Relaxed structures: CoNiBr4

In a sheet of CoNiBr4, every Co atom was replaced by Fe, Cu or Sn. Each began in the structure of CoNiBr4, and the atoms and the in-plane lattice relaxed within its symmetry.

A sheet of CoNiBr4, spin-polarized, relaxed in PBEsol (VASP):
6
Lattice="3.5846 0 0 0 6.3106 0 0 0 15.8904" pbc="T T F"
Br 1.792 5.23 6.531
Br 0 2.113 6.563
Co 0 0 7.945
Ni 1.792 3.155 7.945
Br 0 4.197 9.328
Br 1.792 1.08 9.359

A sheet of FeNiBr4, spin-polarized, relaxed in PBEsol (VASP):
6
Lattice="3.6255 0 0 0 6.3221 0 0 0 15.8808" pbc="T T F"
Br 0 2.123 6.543
Br 1.813 5.226 6.487
Fe 0 0 7.94
Ni 1.813 3.161 7.94
Br 0 4.199 9.338
Br 1.813 1.096 9.394

A sheet of CuNiBr4, spin-polarized, relaxed in PBEsol (VASP):
6
Lattice="3.5842 0 0 0 6.3357 0 0 0 15.8527" pbc="T T F"
Br 0 2.212 6.498
Br 1.792 5.252 6.546
Cu 0 0 7.926
Ni 1.792 3.168 7.926
Br 1.792 1.083 9.306
Br 0 4.124 9.355

A sheet of SnNiBr4, spin-polarized, unstable to distortion according to a learned potential, relaxed in PBEsol (VASP):
6
Lattice="3.8219 0 0 0 7.1299 0 0 0 15.9304" pbc="T T F"
Br 1.911 5.539 6.385
Br 0 2.606 6.561
Sn 0 0 7.965
Ni 1.911 3.565 7.965
Br 0 4.524 9.369
Br 1.911 1.591 9.545

A sheet of SnNiBr4, held on the lattice of CoNiBr4, spin-polarized, relaxed in PBEsol (VASP):
6
Lattice="3.5789 0 0 0 6.3056 0 0 0 15.8904" pbc="T T F"
Br 1.789 5.082 6.099
Br 0 2.332 6.405
Sn 0 0 7.945
Ni 1.789 3.153 7.945
Br 0 3.974 9.485
Br 1.789 1.224 9.791
